Relaxed structures: In4GaPAs4

Films of In4GaPAs4 with (010) faces were cut to different thicknesses. Each has the bulk's composition, and bare surfaces. Indices refer to the conventional cell of the ordered crystal (Cm). The in-plane lattice was held at the bulk's, and all atoms relaxed.

In4GaPAs4 (Cm), relaxed in r2SCAN+rVV10:
{"group": "Cm", "cell": {"a": 13.929, "b": 4.209, "c": 10.322, "beta": 119.36}, "sites": [["As", "2a", 0.0012, 0, 0.9996], ["As", "2a", 0.1119, 0.5, 0.4192], ["As", "2a", 0.1945, 0, 0.7824], ["As", "2a", 0.3036, 0.5, 0.2008], ["Ga", "2a", 0.205, 0, 0.5517], ["In", "2a", 0.1023, 0.5, 0.158], ["In", "2a", 0.2964, 0.5, 0.9422], ["In", "2a", 0.4045, 0, 0.3596], ["In", "2a", 0.4916, 0.5, 0.7394], ["P", "2a", 0.3891, 0, 0.597]]}

The (010) surface of In4GaPAs4 (Cm), 4.2 Å film, relaxed in HSE06:
20
Lattice="12.6772 0.0025 0 -2.8553 9.9688 0 0 0 15.1068" pbc="T T F"
As 3.263 1.067 6.066
As 4.807 5.08 6.06
As -0.914 6.958 6.282
As 6.141 9.217 6.322
P 10.223 2.974 6.512
In 3.014 3.47 7.078
In 4.405 7.423 7.144
In -1.235 9.375 7.245
Ga 8.659 1.446 7.337
In 10.032 5.339 7.391
In 5.121 0.354 7.716
Ga 0.893 6.429 7.77
In 6.531 4.391 7.861
In -0.506 2.437 7.962
In 7.925 8.456 8.028
P 2.457 7.957 8.595
As 6.853 1.975 8.825
As 1.23 4.231 8.785
As 12.573 0.097 9.047
As 8.174 6.052 9.041

The (010) surface of In4GaPAs4 (Cm), 4.2 Å film, relaxed in PBEsol:
20
Lattice="12.6376 0.0012 0 -2.8474 9.9283 0 0 0 15.1068" pbc="T T F"
As 3.25 1.064 6.067
As 4.784 5.061 6.052
As -0.909 6.931 6.274
As 6.113 9.184 6.308
P 10.185 2.956 6.492
In 3.009 3.456 7.103
In 4.393 7.392 7.163
Ga 8.634 1.438 7.343
In -1.226 9.334 7.265
In 10.007 5.312 7.397
In 5.112 0.347 7.71
In 6.517 4.371 7.842
Ga 0.892 6.402 7.764
In -0.502 2.427 7.944
In 7.904 8.421 8.004
P 2.443 7.92 8.614
As 6.833 1.968 8.832
As 1.218 4.219 8.799
As 8.145 6.029 9.039
As 12.526 0.098 9.055

The (010) surface of In4GaPAs4 (Cm), 4.2 Å film, relaxed in r2SCAN:
20
Lattice="12.6874 -0.0049 0 -2.8635 9.9604 0 0 0 15.1068" pbc="T T F"
As 3.263 1.066 6.062
As 4.812 5.075 6.059
As -0.915 6.948 6.29
As 6.138 9.209 6.329
P 10.22 2.961 6.513
In 3.018 3.467 7.079
In 4.406 7.412 7.154
In -1.239 9.365 7.248
Ga 8.665 1.438 7.338
In 10.037 5.326 7.4
In 5.125 0.349 7.707
Ga 0.889 6.42 7.768
In 6.537 4.383 7.859
In -0.506 2.435 7.953
In 7.93 8.445 8.028
P 2.444 7.943 8.594
As 6.86 1.965 8.817
As 1.226 4.231 8.777
As 12.587 0.093 9.047
As 8.175 6.044 9.045

The (010) surface of In4GaPAs4 (Cm), 4.2 Å film, relaxed in r2SCAN+rVV10:
20
Lattice="12.6341 -0.0043 0 -2.851 9.92 0 0 0 15.1068" pbc="T T F"
As 3.248 1.062 6.058
As 4.79 5.055 6.054
As -0.908 6.919 6.285
As 6.112 9.171 6.318
P 10.178 2.951 6.498
In 3.004 3.454 7.085
In 4.387 7.382 7.159
Ga 8.628 1.432 7.334
In -1.232 9.327 7.252
In 9.996 5.307 7.4
In 5.104 0.349 7.707
Ga 0.886 6.394 7.773
In -0.505 2.424 7.948
In 6.51 4.365 7.854
In 7.896 8.411 8.021
P 2.435 7.913 8.608
As 6.835 1.957 8.822
As 1.22 4.213 8.789
As 8.14 6.02 9.049
As 12.533 0.093 9.053

The (010) surface of In4GaPAs4 (Cm), 6.3 Å film, relaxed in HSE06:
30
Lattice="12.6772 0.0025 0 -2.8553 9.9688 0 0 0 17.2137" pbc="T T F"
As 3.612 0.991 6.19
As 4.94 5.045 6.192
As 6.233 9.154 6.242
P 10.424 2.873 6.346
As -0.545 6.843 6.337
In 2.981 3.444 6.821
In -1.174 9.336 6.82
In 10.069 5.317 6.864
In 4.299 7.489 6.86
Ga 8.66 1.474 6.952
As 12.538 0.052 8.607
In 4.721 0.517 8.607
As 6.927 2.04 8.607
In 11.678 2.559 8.607
As 1.159 4.142 8.607
In 6.053 4.586 8.607
As 8.233 6.086 8.607
Ga 0.502 6.561 8.607
P 2.485 7.971 8.607
In 7.422 8.634 8.607
Ga 8.66 1.474 10.261
In 10.069 5.317 10.35
In 2.981 3.444 10.393
In 4.299 7.489 10.354
In -1.174 9.336 10.393
P 10.424 2.873 10.867
As -0.545 6.843 10.877
As 3.612 0.991 11.024
As 4.94 5.045 11.022
As 6.233 9.154 10.971

The (010) surface of In4GaPAs4 (Cm), 6.3 Å film, relaxed in PBEsol:
30
Lattice="12.6376 0.0012 0 -2.8474 9.9283 0 0 0 17.2137" pbc="T T F"
As 3.614 0.985 6.188
As 4.934 5.022 6.189
As 6.217 9.119 6.237
P 10.393 2.851 6.339
As -0.526 6.808 6.338
In 2.978 3.427 6.845
In -1.161 9.294 6.843
In 10.048 5.29 6.888
In 4.29 7.457 6.881
Ga 8.634 1.466 6.971
As 12.486 0.053 8.607
In 4.69 0.517 8.607
As 6.894 2.034 8.607
In 11.619 2.554 8.607
As 1.142 4.133 8.607
In 6.012 4.574 8.607
As 8.195 6.067 8.607
Ga 0.487 6.544 8.607
P 2.464 7.938 8.607
In 7.37 8.608 8.607
Ga 8.634 1.466 10.242
In 10.048 5.29 10.326
In 4.29 7.457 10.333
In 2.978 3.427 10.369
In -1.161 9.294 10.371
P 10.393 2.851 10.875
As -0.526 6.808 10.876
As 3.614 0.985 11.026
As 4.934 5.022 11.024
As 6.217 9.119 10.976

The (010) surface of In4GaPAs4 (Cm), 6.3 Å film, relaxed in r2SCAN:
30
Lattice="12.6874 -0.0049 0 -2.8635 9.9604 0 0 0 17.2137" pbc="T T F"
As 3.619 0.989 6.188
As 4.944 5.038 6.19
As 6.228 9.149 6.241
P 10.424 2.858 6.343
As -0.542 6.831 6.341
In 2.983 3.44 6.82
In -1.176 9.324 6.82
In 10.075 5.306 6.866
In 4.296 7.48 6.86
Ga 8.667 1.466 6.955
As 12.549 0.044 8.607
In 4.724 0.515 8.607
As 6.939 2.031 8.607
In 11.683 2.55 8.607
As 1.157 4.14 8.607
In 6.054 4.578 8.607
As 8.234 6.081 8.607
Ga 0.497 6.552 8.607
P 2.474 7.956 8.607
In 7.415 8.627 8.607
Ga 8.667 1.466 10.259
In 10.075 5.306 10.348
In 2.983 3.44 10.394
In 4.296 7.48 10.354
In -1.176 9.324 10.393
P 10.424 2.858 10.87
As -0.542 6.831 10.873
As 3.619 0.989 11.025
As 4.944 5.038 11.023
As 6.228 9.149 10.972

The (010) surface of In4GaPAs4 (Cm), 6.3 Å film, relaxed in r2SCAN+rVV10:
30
Lattice="12.6341 -0.0043 0 -2.851 9.92 0 0 0 17.2137" pbc="T T F"
As 3.611 0.983 6.188
As 4.93 5.015 6.19
As 6.206 9.11 6.24
P 10.385 2.847 6.341
As -0.532 6.801 6.341
In 2.97 3.425 6.824
In -1.171 9.287 6.825
In 10.032 5.288 6.87
In 4.277 7.449 6.863
Ga 8.628 1.461 6.956
As 12.494 0.045 8.607
In 4.699 0.516 8.607
As 6.908 2.024 8.607
In 11.628 2.544 8.607
As 1.15 4.124 8.607
In 6.021 4.56 8.607
As 8.196 6.059 8.607
Ga 0.491 6.527 8.607
P 2.462 7.924 8.607
In 7.376 8.595 8.607
Ga 8.628 1.461 10.258
In 10.032 5.288 10.343
In 2.97 3.425 10.39
In 4.277 7.449 10.35
In -1.171 9.287 10.389
P 10.385 2.847 10.873
As -0.532 6.801 10.873
As 3.611 0.983 11.026
As 4.93 5.015 11.024
As 6.206 9.11 10.974

The (010) surface of In4GaPAs4 (Cm), 8.4 Å film, relaxed in HSE06:
40
Lattice="12.6772 0.0025 0 -2.8553 9.9688 0 0 0 19.3205" pbc="T T F"
As 4.926 5.033 6.141
As 3.6 1.002 6.16
As 6.212 9.153 6.201
P 10.416 2.874 6.337
As -0.535 6.864 6.318
In 3.027 3.431 6.943
In 10.143 5.305 6.98
In 4.366 7.449 6.981
In -1.125 9.333 6.95
Ga 8.715 1.442 7.057
In 6.199 4.5 8.407
In 7.534 8.58 8.427
In 4.831 0.485 8.455
In 11.752 2.549 8.494
Ga 0.6 6.551 8.496
As 12.579 0.05 8.674
As 7.022 1.985 8.716
As 1.202 4.141 8.669
As 8.307 6.057 8.656
P 2.551 7.948 8.672
P 10.318 2.965 10.648
As 4.813 5.033 10.647
As -0.744 6.968 10.604
As 3.396 1.071 10.665
As 6.113 9.127 10.652
Ga 8.366 1.568 10.825
In 3.985 7.532 10.826
In 2.623 3.594 10.894
In 9.742 5.471 10.865
In -1.567 9.483 10.914
In 5.232 0.319 12.341
In -0.545 2.464 12.339
Ga 0.949 6.425 12.263
In 6.642 4.35 12.37
In 7.938 8.416 12.378
As 7.231 1.881 13.002
P 2.65 7.858 12.983
As 1.301 4.167 13.119
As 0.015 0.047 13.179
As 8.511 5.987 13.16

The (010) surface of In4GaPAs4 (Cm), 8.4 Å film, relaxed in PBEsol:
40
Lattice="12.6376 0.0012 0 -2.8474 9.9283 0 0 0 19.3205" pbc="T T F"
As 4.912 5.014 6.144
As 3.601 0.998 6.169
As 6.191 9.117 6.199
P 10.386 2.851 6.334
As -0.52 6.829 6.323
In 3.026 3.416 6.978
In 10.124 5.275 7.008
In 4.358 7.419 7.013
In -1.106 9.29 6.981
Ga 8.692 1.432 7.079
In 6.171 4.479 8.407
In 7.498 8.551 8.425
In 4.81 0.485 8.467
In 11.706 2.539 8.497
Ga 0.591 6.53 8.501
As 12.536 0.049 8.682
As 6.998 1.975 8.726
As 1.188 4.131 8.681
As 8.272 6.035 8.659
P 2.532 7.915 8.686
P 10.274 2.952 10.635
As 4.793 5.012 10.638
As -0.745 6.939 10.594
As 6.083 9.096 10.639
As 3.377 1.071 10.662
Ga 8.334 1.566 10.82
In 3.963 7.503 10.823
In 2.602 3.586 10.895
In 9.705 5.449 10.853
In -1.572 9.442 10.914
Ga 0.95 6.396 12.242
In 5.229 0.311 12.312
In -0.537 2.454 12.307
In 6.636 4.327 12.34
In 7.921 8.38 12.342
As 7.223 1.866 12.998
P 2.644 7.815 12.987
As 1.296 4.153 13.122
As 0.017 0.049 13.176
As 8.496 5.963 13.151

The (010) surface of In4GaPAs4 (Cm), 8.4 Å film, relaxed in r2SCAN:
40
Lattice="12.6874 -0.0049 0 -2.8635 9.9604 0 0 0 19.3205" pbc="T T F"
As 4.931 5.027 6.142
As 3.608 0.999 6.162
As 6.208 9.148 6.203
P 10.416 2.858 6.335
As -0.529 6.851 6.327
In 3.029 3.428 6.943
In 10.15 5.292 6.981
In 4.364 7.441 6.982
In -1.125 9.321 6.95
Ga 8.72 1.435 7.058
In 6.201 4.49 8.408
In 7.53 8.572 8.428
In 4.834 0.484 8.459
In 11.757 2.539 8.493
Ga 0.595 6.543 8.502
As 12.591 0.042 8.67
As 7.032 1.976 8.713
As 1.197 4.14 8.666
As 8.309 6.05 8.653
P 2.542 7.935 8.674
P 10.317 2.952 10.647
As -0.743 6.959 10.608
As 3.397 1.072 10.668
As 4.815 5.025 10.65
As 6.109 9.118 10.655
Ga 8.371 1.56 10.818
In 3.981 7.521 10.827
In 2.618 3.594 10.893
In 9.746 5.462 10.862
In -1.575 9.473 10.912
In 5.238 0.314 12.339
In -0.548 2.463 12.338
Ga 0.944 6.418 12.263
In 6.65 4.339 12.37
In 7.941 8.405 12.378
As 7.246 1.868 12.993
P 2.641 7.841 12.986
As 1.296 4.17 13.118
As 0.019 0.049 13.179
As 8.52 5.977 13.159

The (010) surface of In4GaPAs4 (Cm), 8.4 Å film, relaxed in r2SCAN+rVV10:
40
Lattice="12.6341 -0.0043 0 -2.851 9.92 0 0 0 19.3205" pbc="T T F"
As 4.914 5.005 6.143
As 3.598 0.994 6.163
As 6.182 9.109 6.2
P 10.376 2.847 6.331
As -0.52 6.821 6.328
In 3.018 3.413 6.955
In 10.109 5.273 6.992
In 4.346 7.41 6.994
In -1.118 9.283 6.961
Ga 8.683 1.43 7.062
In 6.172 4.472 8.409
In 7.493 8.539 8.426
In 4.811 0.484 8.461
In 11.705 2.53 8.492
Ga 0.59 6.517 8.504
As 12.537 0.042 8.676
As 7.002 1.968 8.719
As 1.191 4.124 8.673
As 8.272 6.028 8.66
P 2.529 7.903 8.682
P 10.272 2.941 10.638
As 4.794 5.004 10.644
As -0.74 6.93 10.602
As 6.082 9.082 10.647
As 3.38 1.07 10.661
Ga 8.333 1.555 10.817
In 3.962 7.493 10.828
In 2.602 3.582 10.894
In 9.703 5.442 10.86
In -1.571 9.434 10.911
In 5.217 0.315 12.329
In -0.546 2.452 12.327
Ga 0.94 6.392 12.259
In 6.625 4.321 12.36
In 7.909 8.37 12.365
As 7.222 1.859 12.993
P 2.633 7.809 12.989
As 1.291 4.151 13.12
As 0.023 0.047 13.177
As 8.49 5.952 13.158
